Computed properties of Pt3Pd3GeSi2 (Amm2)

The starting structure is that of Pd2Si (P-62m), with 1/2 of the Pd replaced by Pt and 1/3 of the Si replaced by Ge in one ordered arrangement.

How was it computed?
The geometry is from PBEsol (GPAW, 550 eV cutoff) under symmetry constraints. Values from the machine-learned potential PET-MAD-S 1.6 follow a separate relaxation.

Computing times, on virtual CPUs of a shared server
Method | k-points | One run
PBEsol (GPAW) | 10×6×6 | 2.7 min on 6 CPUs
r2SCAN (GPAW) | 10×6×6 | 8.4 min on 8 CPUs
PET-MAD-S 1.6 | n/a | under 1 s on 1 CPU
One run is the wall time to compute the 9-atom cell from scratch, at fixed geometry with those k-points, plus any analysis of its bands, orbitals and charges, which differs between methods.

The density of states is a broadened average over interpolated bands, and can be 20% or more from the value at the Fermi level itself.

Where are the atoms?
{"space_group": "Amm2 (No. 38)", "abc_angstrom": [3.488, 11.311, 6.594], "angles": [90, 90, 90], "sites": [["Si", "4d", 0, 0.1697, 0.4991], ["Ge", "2b", 0.5, 0, 0.9956], ["Pd", "4d", 0, 0.1363, 0.1399], ["Pd", "2b", 0.5, 0, 0.3861], ["Pt", "2a", 0, 0, 0.7135], ["Pt", "4e", 0.5, 0.3004, 0.3133]]}

What does the calculation predict?
Method | Formation energy (eV/atom) | Bulk modulus (GPa) | Density of states within 0.4 eV of E_F (states/eV per atom)
PBEsol | −0.618 | n/a | 0.21
PET-MAD-S 1.6 | −0.588 | 128 | n/a

What is known of its stability?
At 0 K, PET-MAD-S 1.6 finds it unstable, with imaginary vibration in a supercell of 72 atoms (down to 30i cm⁻¹).